Relaxed structures: TiRu

A uniaxial stress strained TiRu along [111]. Positive strain is tensile. The atoms and the rest of the lattice relaxed, so that the only stress is the imposed one.

TiRu (Pm-3m), relaxed in WC (GPAW):
{"group": "Pm-3m", "cell": {"a": 3.051}, "sites": [["Ru", "1b", 0.5, 0.5, 0.5], ["Ti", "1a", 0, 0, 0]]}

TiRu (Pm-3m), relaxed in TPSS (VASP):
{"group": "Pm-3m", "cell": {"a": 3.061}, "sites": [["Ru", "1b", 0.5, 0.5, 0.5], ["Ti", "1a", 0, 0, 0]]}

TiRu (Pm-3m), relaxed in SCAN+rVV10 (VASP):
{"group": "Pm-3m", "cell": {"a": 3.057}, "sites": [["Ru", "1b", 0.5, 0.5, 0.5], ["Ti", "1a", 0, 0, 0]]}

TiRu (Pm-3m), relaxed in HSEsol (VASP):
{"group": "Pm-3m", "cell": {"a": 3.029}, "sites": [["Ru", "1b", 0.5, 0.5, 0.5], ["Ti", "1a", 0, 0, 0]]}

TiRu (Pm-3m), relaxed in HSE06 (VASP):
{"group": "Pm-3m", "cell": {"a": 3.051}, "sites": [["Ru", "1b", 0.5, 0.5, 0.5], ["Ti", "1a", 0, 0, 0]]}

TiRu (Pm-3m), -0.5% uniaxial strain along [111], relaxed in r2SCAN (VASP):
{"group": "R-3m", "cell": {"a": 4.348, "c": 5.29}, "sites": [["Ru", "3b", 0, 0, 0.5], ["Ti", "3a", 0, 0, 0]]}

TiRu (Pm-3m), -0.5% uniaxial strain along [111], relaxed in PBEsol (VASP):
{"group": "R-3m", "cell": {"a": 4.312, "c": 5.246}, "sites": [["Ru", "3b", 0, 0, 0.5], ["Ti", "3a", 0, 0, 0]]}

TiRu (Pm-3m), -0.5% uniaxial strain along [111], relaxed in TPSS (VASP):
{"group": "R-3m", "cell": {"a": 4.336, "c": 5.276}, "sites": [["Ru", "3b", 0, 0, 0.5], ["Ti", "3a", 0, 0, 0]]}

TiRu (Pm-3m), -0.5% uniaxial strain along [111], relaxed in SCAN+rVV10 (VASP):
{"group": "R-3m", "cell": {"a": 4.33, "c": 5.269}, "sites": [["Ru", "3b", 0, 0, 0.5], ["Ti", "3a", 0, 0, 0]]}

TiRu (Pm-3m), -0.5% uniaxial strain along [111], relaxed in HSE06 (VASP):
{"group": "R-3m", "cell": {"a": 4.321, "c": 5.258}, "sites": [["Ru", "3b", 0, 0, 0.5], ["Ti", "3a", 0, 0, 0]]}

TiRu (Pm-3m), -0.5% uniaxial strain along [111], relaxed in WC (SIESTA):
{"group": "R-3m", "cell": {"a": 4.33, "c": 5.268}, "sites": [["Ru", "3b", 0, 0, 0.5], ["Ti", "3a", 0, 0, 0]]}

TiRu (Pm-3m), -1% uniaxial strain along [111], relaxed in r2SCAN (VASP):
{"group": "R-3m", "cell": {"a": 4.356, "c": 5.264}, "sites": [["Ru", "3b", 0, 0, 0.5], ["Ti", "3a", 0, 0, 0]]}

TiRu (Pm-3m), -1% uniaxial strain along [111], relaxed in PBEsol (VASP):
{"group": "R-3m", "cell": {"a": 4.319, "c": 5.22}, "sites": [["Ru", "3b", 0, 0, 0.5], ["Ti", "3a", 0, 0, 0]]}

TiRu (Pm-3m), -1% uniaxial strain along [111], relaxed in TPSS (VASP):
{"group": "R-3m", "cell": {"a": 4.343, "c": 5.25}, "sites": [["Ru", "3b", 0, 0, 0.5], ["Ti", "3a", 0, 0, 0]]}

TiRu (Pm-3m), -1% uniaxial strain along [111], relaxed in SCAN+rVV10 (VASP):
{"group": "R-3m", "cell": {"a": 4.337, "c": 5.242}, "sites": [["Ru", "3b", 0, 0, 0.5], ["Ti", "3a", 0, 0, 0]]}

TiRu (Pm-3m), -1% uniaxial strain along [111], relaxed in HSE06 (VASP):
{"group": "R-3m", "cell": {"a": 4.327, "c": 5.231}, "sites": [["Ru", "3b", 0, 0, 0.5], ["Ti", "3a", 0, 0, 0]]}

TiRu (Pm-3m), -1% uniaxial strain along [111], relaxed in WC (SIESTA):
{"group": "R-3m", "cell": {"a": 4.337, "c": 5.242}, "sites": [["Ru", "3b", 0, 0, 0.5], ["Ti", "3a", 0, 0, 0]]}

TiRu (Pm-3m), -1.5% uniaxial strain along [111], relaxed in r2SCAN (VASP):
{"group": "R-3m", "cell": {"a": 4.363, "c": 5.237}, "sites": [["Ru", "3b", 0, 0, 0.5], ["Ti", "3a", 0, 0, 0]]}

TiRu (Pm-3m), -1.5% uniaxial strain along [111], relaxed in PBEsol (VASP):
{"group": "R-3m", "cell": {"a": 4.326, "c": 5.193}, "sites": [["Ru", "3b", 0, 0, 0.5], ["Ti", "3a", 0, 0, 0]]}

TiRu (Pm-3m), -1.5% uniaxial strain along [111], relaxed in WC (GPAW):
{"group": "R-3m", "cell": {"a": 4.337, "c": 5.206}, "sites": [["Ru", "3b", 0, 0, 0.5], ["Ti", "3a", 0, 0, 0]]}

TiRu (Pm-3m), -1.5% uniaxial strain along [111], relaxed in TPSS (VASP):
{"group": "R-3m", "cell": {"a": 4.35, "c": 5.223}, "sites": [["Ru", "3b", 0, 0, 0.5], ["Ti", "3a", 0, 0, 0]]}

TiRu (Pm-3m), -1.5% uniaxial strain along [111], relaxed in SCAN+rVV10 (VASP):
{"group": "R-3m", "cell": {"a": 4.343, "c": 5.216}, "sites": [["Ru", "3b", 0, 0, 0.5], ["Ti", "3a", 0, 0, 0]]}

TiRu (Pm-3m), -1.5% uniaxial strain along [111], relaxed in HSEsol (VASP):
{"group": "R-3m", "cell": {"a": 4.303, "c": 5.168}, "sites": [["Ru", "3b", 0, 0, 0.5], ["Ti", "3a", 0, 0, 0]]}

TiRu (Pm-3m), -1.5% uniaxial strain along [111], relaxed in HSE06 (VASP):
{"group": "R-3m", "cell": {"a": 4.334, "c": 5.205}, "sites": [["Ru", "3b", 0, 0, 0.5], ["Ti", "3a", 0, 0, 0]]}

TiRu (Pm-3m), -1.5% uniaxial strain along [111], other dimensions held, relaxed in r2SCAN (VASP):
{"group": "R-3m", "cell": {"a": 4.341, "c": 5.237}, "sites": [["Ru", "3b", 0, 0, 0.5], ["Ti", "3a", 0, 0, 0]]}

TiRu (Pm-3m), -1.5% uniaxial strain along [111], other dimensions held, relaxed in PBEsol (VASP):
{"group": "R-3m", "cell": {"a": 4.305, "c": 5.193}, "sites": [["Ru", "3b", 0, 0, 0.5], ["Ti", "3a", 0, 0, 0]]}

TiRu (Pm-3m), -1.5% uniaxial strain along [111], other dimensions held, relaxed in TPSS (VASP):
{"group": "R-3m", "cell": {"a": 4.33, "c": 5.223}, "sites": [["Ru", "3b", 0, 0, 0.5], ["Ti", "3a", 0, 0, 0]]}

TiRu (Pm-3m), -1.5% uniaxial strain along [111], other dimensions held, relaxed in SCAN+rVV10 (VASP):
{"group": "R-3m", "cell": {"a": 4.324, "c": 5.216}, "sites": [["Ru", "3b", 0, 0, 0.5], ["Ti", "3a", 0, 0, 0]]}

TiRu (Pm-3m), -1.5% uniaxial strain along [111], other dimensions held, relaxed in HSE06 (VASP):
{"group": "R-3m", "cell": {"a": 4.315, "c": 5.205}, "sites": [["Ru", "3b", 0, 0, 0.5], ["Ti", "3a", 0, 0, 0]]}

TiRu (Pm-3m), -1.5% uniaxial strain along [111], other dimensions held, relaxed in WC (SIESTA):
{"group": "R-3m", "cell": {"a": 4.323, "c": 5.215}, "sites": [["Ru", "3b", 0, 0, 0.5], ["Ti", "3a", 0, 0, 0]]}
